Relaxed structures: Ru3GaAl2

One point defect at a time was put into Ru3GaAl2: Ga-on-Al antisite; Ga vacancy; Ru vacancy (next to 6 Al and 2 Ga). The perfect cell has 24 atoms. Its lattice was held, and the atoms relaxed.

A neutral Ga-on-Al antisite in Ru3GaAl2 (Cmmm), 24-atom cell, relaxed in r2SCAN:
24
Lattice="4.2215 0 5.976 -4.2215 0 5.976 -2.1108 -6.3388 -2.988" pbc="T T T"
Al -2.111 -4.204 1.494
Al -0.011 -2.123 1.491
Ru -4.229 -4.238 2.985
Ru 0.008 -4.238 2.981
Ru -2.111 -2.102 2.987
Ru 0 -0.001 2.986
Ga 0 -6.334 4.482
Al -2.108 -4.203 4.461
Al 2.108 -4.203 4.503
Al -4.222 -2.138 4.482
Al 0 -2.141 4.482
Ga -2.097 -0.014 4.483
Ga 2.097 -0.014 4.481
Ru -2.111 -6.33 5.985
Ru -4.214 -4.238 5.979
Ru -0.008 -4.238 5.983
Ru -2.111 -2.107 5.978
Ru 2.111 -2.102 5.977
Ru 0 -0.001 5.978
Ga -2.111 -4.197 7.47
Al 0.011 -2.123 7.473
Ga -2.111 -0.001 7.47
Ru -2.11 -6.33 8.955
Ru -2.111 -2.107 8.962

A neutral Ga-on-Al antisite in Ru3GaAl2 (Cmmm), 24-atom cell, relaxed in PBEsol:
24
Lattice="4.2117 0 5.9613 -4.2117 0 5.9613 -2.1058 -6.3233 -2.9806" pbc="T T T"
Al -2.106 -4.195 1.49
Al -0.01 -2.116 1.488
Ru -4.22 -4.229 2.977
Ru 0.009 -4.229 2.973
Ru -2.106 -2.095 2.979
Ru 0 -0.001 2.979
Ga 0 -6.318 4.471
Al -2.104 -4.195 4.451
Al 2.104 -4.195 4.491
Al -4.212 -2.131 4.471
Al 0 -2.134 4.471
Ga -2.093 -0.014 4.473
Ga 2.093 -0.014 4.469
Ru -2.106 -6.314 5.97
Ru -4.203 -4.229 5.965
Ru -0.009 -4.229 5.969
Ru -2.106 -2.101 5.964
Ru 2.106 -2.095 5.962
Ru 0 -0.001 5.963
Ga -2.106 -4.189 7.452
Al 0.01 -2.116 7.454
Ga -2.106 -0.001 7.452
Ru -2.106 -6.314 8.933
Ru -2.106 -2.101 8.939

A neutral Ga-on-Al antisite in Ru3GaAl2 (Cmmm), 24-atom cell, relaxed in r2SCAN+SOC:
24
Lattice="4.2215 0 5.9761 -4.2215 0 5.9761 -2.1107 -6.3388 -2.9881" pbc="T T T"
Al -2.111 -4.204 1.494
Al -0.011 -2.123 1.492
Ru -4.229 -4.238 2.985
Ru 0.008 -4.238 2.981
Ru -2.111 -2.102 2.987
Ru 0 -0.001 2.986
Ga 0 -6.334 4.482
Al -2.109 -4.203 4.461
Al 2.109 -4.203 4.503
Al -4.221 -2.138 4.482
Al 0 -2.141 4.482
Ga -2.097 -0.014 4.483
Ga 2.097 -0.014 4.481
Ru -2.111 -6.331 5.986
Ru -4.214 -4.238 5.979
Ru -0.008 -4.238 5.983
Ru -2.111 -2.106 5.978
Ru 2.111 -2.102 5.977
Ru 0 -0.001 5.979
Ga -2.111 -4.197 7.47
Al 0.011 -2.123 7.473
Ga -2.111 -0.001 7.47
Ru -2.11 -6.331 8.955
Ru -2.11 -2.106 8.962

A neutral Ga vacancy in Ru3GaAl2 (Cmmm), 24-atom cell, relaxed in r2SCAN:
{"group": "C2/m", "cell": {"a": 7.317, "b": 12.678, "c": 7.317, "beta": 109.52}, "sites": [["Al", "4g", 0, 0.3329, 0], ["Al", "4h", 0, 0.1685, 0.5], ["Al", "8j", 0.2477, 0.1719, 0.2519], ["Ga", "2a", 0, 0, 0], ["Ga", "4i", 0.2487, 0, 0.7526], ["Ru", "4i", 0.124, 0.5, 0.862], ["Ru", "4i", 0.1359, 0, 0.3777], ["Ru", "8j", 0.1216, 0.3386, 0.3769], ["Ru", "8j", 0.1254, 0.1656, 0.8761]]}

A neutral Ga vacancy in Ru3GaAl2 (Cmmm), 24-atom cell, relaxed in PBEsol:
{"group": "C2/m", "cell": {"a": 7.299, "b": 12.647, "c": 7.299, "beta": 109.52}, "sites": [["Al", "4g", 0, 0.3332, 0], ["Al", "4h", 0, 0.1687, 0.5], ["Al", "8j", 0.2476, 0.1714, 0.2524], ["Ga", "2a", 0, 0, 0], ["Ga", "4i", 0.2485, 0, 0.753], ["Ru", "4i", 0.1234, 0.5, 0.8618], ["Ru", "4i", 0.1349, 0, 0.3785], ["Ru", "8j", 0.1211, 0.3393, 0.3768], ["Ru", "8j", 0.1255, 0.1657, 0.8763]]}

A neutral Ga vacancy in Ru3GaAl2 (Cmmm), 24-atom cell, relaxed in r2SCAN+SOC:
{"group": "C2/m", "cell": {"a": 7.317, "b": 12.678, "c": 7.317, "beta": 109.53}, "sites": [["Al", "4g", 0, 0.3316, 0], ["Al", "4h", 0, 0.1671, 0.5], ["Al", "8j", 0.2476, 0.3279, 0.7519], ["Ga", "2d", 0, 0.5, 0.5], ["Ga", "4i", 0.2488, 0.5, 0.2526], ["Ru", "4i", 0.1242, 0, 0.3612], ["Ru", "4i", 0.136, 0.5, 0.8774], ["Ru", "8j", 0.1214, 0.1614, 0.8769], ["Ru", "8j", 0.1255, 0.3345, 0.376]]}

A neutral Ru vacancy (next to 6 Al and 2 Ga) in Ru3GaAl2 (Cmmm), 24-atom cell, relaxed in r2SCAN:
23
Lattice="4.2215 0 5.976 -4.2215 0 5.976 -2.1108 -6.3388 -2.988" pbc="T T T"
Ga 0.003 -6.331 1.492
Al -2.113 -4.206 1.496
Al -0.019 -2.135 1.51
Ru -4.222 -4.238 2.988
Ru 0 -4.228 2.988
Ru -2.105 -2.097 3.006
Ru 0 -0.017 2.988
Ga -0.003 -6.331 4.484
Al -2.114 -4.217 4.472
Al 2.113 -4.206 4.48
Al -4.239 -2.134 4.465
Al 0.019 -2.135 4.466
Ga -2.115 -0.001 4.489
Ru -4.212 -4.212 5.979
Ru -0.009 -4.212 5.973
Ru 2.111 -2.103 5.976
Ru -4.206 -0.017 5.981
Ru -0.015 -0.017 5.971
Al -2.108 -4.217 7.48
Al 0.017 -2.134 7.487
Ga -2.107 -0.001 7.463
Ru -2.116 -2.097 8.946
Ru 0 0 8.964

A neutral Ru vacancy (next to 6 Al and 2 Ga) in Ru3GaAl2 (Cmmm), 24-atom cell, relaxed in PBEsol:
23
Lattice="4.2117 0 5.9613 -4.2117 0 5.9613 -2.1058 -6.3233 -2.9806" pbc="T T T"
Ru -0.002 -4.226 -0.002
Ga 0.002 -6.311 1.495
Al -2.107 -4.201 1.488
Al 0.012 -2.13 1.473
Ru -6.313 -6.319 2.98
Ru -2.11 -6.319 2.981
Ru -4.212 -4.23 2.981
Ru 0 -4.198 2.981
Ru -2.099 -2.088 2.968
Ru 2.099 -2.088 2.993
Ru 0 -0.04 2.981
Ga -0.002 -6.311 4.466
Al -2.108 -4.179 4.479
Al 2.107 -4.201 4.473
Al -4.2 -2.128 4.471
Al -0.012 -2.13 4.489
Ga -2.109 -0.029 4.493
Ru 0.002 -4.226 5.963
Ru 2.106 -2.098 5.961
Al -2.104 -4.179 7.443
Ga -2.103 -0.029 7.43
Al -0.012 -2.128 7.451
Ru 0 -0.001 8.942

A neutral Ru vacancy (next to 6 Al and 2 Ga) in Ru3GaAl2 (Cmmm), 24-atom cell, relaxed in r2SCAN+SOC:
23
Lattice="4.2215 0 5.9761 -4.2215 0 5.9761 -2.1107 -6.3388 -2.9881" pbc="T T T"
Ga 0.003 -6.33 1.493
Al -2.113 -4.207 1.495
Al -0.016 -2.135 1.506
Ru -4.221 -4.238 2.988
Ru 0 -4.224 2.988
Ru -2.106 -2.096 3.001
Ru 0 -0.022 2.988
Ga -0.003 -6.33 4.483
Al -2.114 -4.214 4.474
Al 2.113 -4.207 4.481
Al -4.236 -2.134 4.469
Al 0.016 -2.135 4.47
Ga -2.115 -0.004 4.49
Ru -4.213 -4.216 5.978
Ru -0.008 -4.216 5.974
Ru 2.111 -2.103 5.976
Ru -4.207 -0.014 5.981
Ru -0.014 -0.014 5.972
Al -2.108 -4.214 7.478
Al 0.014 -2.134 7.484
Ga -2.107 -0.004 7.462
Ru -2.116 -2.096 8.952
Ru 0 -0.001 8.964
